Crystal record: Zn4Be3Se3Te4 (R3m)

Zn4Be3Se3Te4 was derived from Cd4Hg3Se3Te4 (R3m; itself made from CdTe by substitution) by replacing Cd by Zn, then replacing Hg by Be.

How was it computed?
Structure relaxed by r2SCAN in the program VASP. Also run on that structure: the hybrid HSE06 (VASP). Relaxed separately: PBEsol (VASP).

Computing times, on virtual CPUs of a shared AMD EPYC server
Method | k-points | One run
r2SCAN (VASP) | 7×7×7 | 4 min on 16 CPUs
PBEsol (VASP) | 7×7×7 | 2.7 min on 6 CPUs
HSE06 (VASP) | 4×4×4 | 26 min on 16 CPUs
One run is the wall time to compute the 14-atom cell from scratch, at fixed geometry with those k-points, plus any analysis of its bands, orbitals and charges, which differs between methods.

Spin-orbit coupling is left out of the properties listed below, though the crystal holds Te.

What does the calculation predict?
Property | Method and value
Band gap (eV) | r2SCAN gives 1.37, HSE06 gives 1.87, PBEsol gives 0.86
Formation energy (eV/atom) | r2SCAN gives −0.642, PBEsol gives −0.490
Volume per atom (Å³) | r2SCAN gives 23.51, PBEsol gives 23.03
Harmonic-mean electron mass (m_e) | r2SCAN gives 0.171, PBEsol gives 0.136
Harmonic-mean hole mass (m_e) | r2SCAN gives 0.35, PBEsol gives 0.31

In r2SCAN the gap is direct; the valence edge is mainly Te p; the conduction edge is mainly Zn s and Se s.

What is known of its stability?
At 0 K, the machine-learned potential PET-MAD-S 1.6 finds no imaginary vibration in a supercell of 56 atoms.

Where are the atoms?
Trigonal, R3m (No. 160, hexagonal axes), with a = 4.053 Å, c = 69.402 Å
Se 3a (0, 0, 0.4634), 3a (0, 0, 0.8901), 3a (0, 0, 0.6036)
Zn 3a (0, 0, 0.0018), 3a (0, 0, 0.1418), 3a (0, 0, 0.5684), 3a (0, 0, 0.2819)
Te 3a (0, 0, 0.0395), 3a (0, 0, 0.7529), 3a (0, 0, 0.1797), 3a (0, 0, 0.3198)
Be 3a (0, 0, 0.7176), 3a (0, 0, 0.4313), 3a (0, 0, 0.8581)